Crystal record: CaCd3C4O12 (P-1)

This crystal was modelled from CaCO3 (Pnma) by replacing 75% of the Ca by Cd in an ordered pattern.

The geometry is from r2SCAN (VASP, 520 eV cutoff) under symmetry constraints. Single-point runs followed with the hybrid HSE06@PBE (GPAW). Values from PBE (VASP) follow a separate relaxation.

Computing times, on virtual CPUs of a shared server
Method | k-points | One run
r2SCAN (VASP) | 3×3×5 | not given
PBE (VASP) | 3×3×5 | not given
mBJ (VASP) | 3×3×5 | not given
HSE06@PBE (GPAW) | 2×2×3 | 4.8 min on 4 CPUs
One run is the wall time to compute the 20-atom cell from scratch, at fixed geometry with those k-points, plus any analysis of its bands, orbitals and charges, which differs between methods.

The HSE06@PBE k-mesh misses a band edge, which was reached by a step of 0.09 eV along the r2SCAN bands. The formation energy's elemental references include diamond-cubic C.

data_CaCd3C4O12
_symmetry_space_group_name_H-M 'P-1'
_symmetry_Int_Tables_number 2
_cell_length_a 4.488
_cell_length_b 6.512
_cell_length_c 8.26
_cell_angle_alpha 90.05
_cell_angle_beta 90.02
_cell_angle_gamma 90.38
loop_
_atom_site_label
_atom_site_fract_x
_atom_site_fract_y
_atom_site_fract_z
C1 0.0182 0.631 0.7509
C2 0.4779 0.1352 0.7539
O1 0.2232 0.0429 0.7574
O2 0.1066 0.3223 0.385
O3 0.7253 0.4574 0.2505
O4 0.595 0.1773 0.6145
O5 0.3896 0.8157 0.1128
O6 0.1043 0.3238 0.1123
Cd1 0.5 0.5 0
Cd2 0 0 0
Ca1 0 0 0.5
Cd3 0.5 0.5 0.5

Band gap (eV): r2SCAN gives 3.72, HSE06@PBE gives 4.97, PBE gives 2.89
Formation energy (eV/atom): r2SCAN gives −1.730, PBE gives −1.585
Volume per atom (Å³): r2SCAN gives 12.07, PBE gives 12.55
Harmonic-mean electron mass (m_e): r2SCAN gives 0.691, PBE gives 0.705

In r2SCAN the gap is indirect; the valence edge is mainly O p; the conduction edge is mainly Cd s and O s.

At 0 K, the machine-learned potential MACE-MPA-0 finds it unstable, with imaginary vibration in a supercell of 80 atoms (down to 28i cm⁻¹).